Relaxed structures: HfZr6N7

The amount of C in HfZr6N7 was varied, by putting it in place of one N atom (site 1 of 4) in cells of 28 and 14 atoms. In each cell the atoms and the lattice relaxed.

HfZr6N7 (I4/mmm), relaxed in PBEsol:
{"group": "I4/mmm", "cell": {"a": 3.214, "c": 31.799}, "sites": [["Hf", "2b", 0, 0, 0.5], ["N", "2a", 0, 0, 0], ["N", "4e", 0, 0, 0.1429], ["N", "4e", 0, 0, 0.2858], ["N", "4e", 0, 0, 0.4295], ["Zr", "4e", 0, 0, 0.0716], ["Zr", "4e", 0, 0, 0.2142], ["Zr", "4e", 0, 0, 0.3574]]}

HfZr6N7 (I4/mmm), relaxed in HSE06:
{"group": "I4/mmm", "cell": {"a": 3.222, "c": 31.874}, "sites": [["Hf", "2b", 0, 0, 0.5], ["N", "2a", 0, 0, 0], ["N", "4e", 0, 0, 0.1429], ["N", "4e", 0, 0, 0.2858], ["N", "4e", 0, 0, 0.4295], ["Zr", "4e", 0, 0, 0.0718], ["Zr", "4e", 0, 0, 0.2142], ["Zr", "4e", 0, 0, 0.3574]]}

C substituting for N (site 1 of 4) in HfZr6N7 (I4/mmm), 7.14% C, relaxed in r2SCAN:
28
Lattice="-3.2423 3.2423 0 -3.2418 -3.2418 0 1.6209 1.6209 16.0632" pbc="T T T"
Hf -1.621 1.621 0.026
N -1.621 -1.621 2.25
Zr -3.242 0 2.302
Zr 0 0 2.305
C -1.621 1.621 2.262
Zr -1.621 -1.621 4.59
N -3.242 0 4.605
N 0 0 4.597
Zr -1.621 1.621 4.56
N -1.621 -1.621 6.888
Zr -3.242 0 6.888
Zr 0 0 6.874
N -1.621 1.621 6.897
Zr -1.621 -1.621 9.18
N -3.242 0 9.175
N 0 0 9.183
Zr -1.621 1.621 9.205
N -1.621 -1.621 11.465
Zr -3.242 0 11.466
Zr 0 0 11.502
N -1.621 1.621 11.473
Zr -1.621 1.621 13.743
Zr -1.621 -1.621 13.752
N -3.242 0 13.799
N 0 0 13.813
N -1.621 -1.621 16.05
N -1.621 1.621 16.043
Hf 0 0 16.053

C substituting for N (site 1 of 4) in HfZr6N7 (I4/mmm), 7.14% C, relaxed in PBEsol:
28
Lattice="-3.2195 3.2195 0 -3.2193 -3.2193 0 1.6096 1.6096 15.9448" pbc="T T T"
Hf -1.61 1.61 0.014
N -1.61 -1.61 2.244
Zr -3.219 0 2.283
Zr 0 0 2.284
C -1.61 1.61 2.252
Zr -1.61 1.61 4.54
Zr -1.61 -1.61 4.555
N -3.219 0 4.566
N 0 0 4.561
N -1.61 -1.61 6.835
Zr -3.219 0 6.837
Zr 0 0 6.829
N -1.61 1.61 6.847
Zr -1.61 -1.61 9.111
N -3.219 0 9.11
N 0 0 9.115
Zr -1.61 1.61 9.13
N -1.61 -1.61 11.385
Zr -3.219 0 11.383
Zr 0 0 11.408
N -1.61 1.61 11.39
Zr -1.61 1.61 13.649
Zr -1.61 -1.61 13.655
N -3.219 0 13.687
N 0 0 13.7
N -1.61 -1.61 15.934
Hf 0 0 15.938
N -1.61 1.61 15.93

C substituting for N (site 1 of 4) in HfZr6N7 (I4/mmm), 7.14% C, relaxed in HSE06:
28
Lattice="-3.2275 3.2275 0 -3.2265 -3.2265 0 1.6133 1.6133 15.9925" pbc="T T T"
Hf -1.614 1.614 0.027
N -1.613 -1.613 2.248
Zr -3.227 0 2.297
Zr 0 0 2.301
C -1.614 1.614 2.26
Zr -1.614 1.614 4.542
Zr -1.613 -1.613 4.58
N -3.227 0 4.587
N 0 0 4.576
Zr 0 0 6.841
N -1.613 -1.613 6.861
Zr -3.227 0 6.86
N -1.614 1.614 6.868
Zr -1.613 -1.613 9.135
N -3.227 0 9.132
N 0 0 9.142
Zr -1.614 1.614 9.168
N -1.613 -1.613 11.411
Zr -3.227 0 11.408
N -1.614 1.614 11.422
Zr 0 0 11.453
Zr -1.613 -1.613 13.688
N -3.227 0 13.732
N 0 0 13.745
Zr -1.614 1.614 13.676
N -1.613 -1.613 15.982
Hf 0 0 15.977
N -1.614 1.614 15.972

C substituting for N (site 1 of 4) in HfZr6N7 (I4/mmm), 14.3% C, relaxed in r2SCAN:
14
Lattice="0 -3.2491 0 -3.2491 0 0 1.6245 -1.6245 -16.0906" pbc="T T T"
Hf 0 -3.249 -16.075
C 0 -3.249 -13.822
Zr -1.625 -1.625 -13.792
Zr 0 -3.249 -11.512
N -1.625 -1.625 -11.465
N 0 -3.249 -9.18
Zr -1.625 -1.625 -9.181
Zr 0 -3.249 -6.877
N -1.625 -1.625 -6.897
N 0 -3.249 -4.596
Zr -1.625 -1.625 -4.599
Zr 0 -3.249 -2.326
N -1.625 -1.625 -2.274
N 0 -3.249 -0.039

C substituting for N (site 1 of 4) in HfZr6N7 (I4/mmm), 14.3% C, relaxed in PBEsol:
14
Lattice="0 -3.2258 0 -3.2258 0 0 1.6129 -1.6129 -15.9739" pbc="T T T"
Hf 0 -3.226 -15.967
C 0 -3.226 -13.716
Zr -1.613 -1.613 -13.692
Zr 0 -3.226 -11.419
N -1.613 -1.613 -11.388
N 0 -3.226 -9.113
Zr -1.613 -1.613 -9.115
Zr 0 -3.226 -6.832
N -1.613 -1.613 -6.844
N 0 -3.226 -4.564
Zr -1.613 -1.613 -4.565
Zr 0 -3.226 -2.305
N -1.613 -1.613 -2.265
N 0 -3.226 -0.032

C substituting for N (site 1 of 4) in HfZr6N7 (I4/mmm), 14.3% C, relaxed in HSE06:
14
Lattice="0 -3.2339 0 -3.2339 0 0 1.6169 -1.6169 -16.0226" pbc="T T T"
Hf 0 -3.234 -16.009
C 0 -3.234 -13.756
Zr -1.617 -1.617 -13.728
Zr 0 -3.234 -11.458
N -1.617 -1.617 -11.415
N 0 -3.234 -9.14
Zr -1.617 -1.617 -9.142
N -1.617 -1.617 -6.869
Zr 0 -3.234 -6.849
N 0 -3.234 -4.579
Zr -1.617 -1.617 -4.583
Zr 0 -3.234 -2.32
N -1.617 -1.617 -2.272
N 0 -3.234 -0.039
